Relaxed structures: Co2Cu

In Co2Cu, every Co atom was replaced by Ru, Rh, Ir or Pt. Each began in the structure of Co2Cu, and the atoms and the lattice relaxed within its symmetry.

Ru2Cu (I4/mcm), unstable to distortion according to a learned potential, relaxed in PBEsol (GPAW):
{"group": "I4/mcm", "cell": {"a": 5.933, "c": 4.432}, "sites": [["Cu", "4a", 0, 0, 0.25], ["Ru", "8h", 0.1432, 0.3568, 0]]}

Rh2Cu (I4/mcm), spin-polarized, relaxed in PBEsol (GPAW):
{"group": "I4/mcm", "cell": {"a": 5.961, "c": 4.512}, "sites": [["Cu", "4a", 0, 0, 0.25], ["Rh", "8h", 0.1485, 0.3515, 0]]}

Pt2Cu (I4/mcm), unstable to distortion according to a learned potential, relaxed in PBEsol (GPAW):
{"group": "I4/mcm", "cell": {"a": 6.079, "c": 4.58}, "sites": [["Cu", "4a", 0, 0, 0.25], ["Pt", "8h", 0.1525, 0.3475, 0]]}

Ir2Cu (I4/mcm), held on the lattice of Co2Cu, relaxed in PBEsol (GPAW):
{"group": "I4/mcm", "cell": {"a": 5.525, "c": 4.487}, "sites": [["Cu", "4a", 0, 0, 0.25], ["Ir", "8h", 0.1528, 0.3472, 0]]}
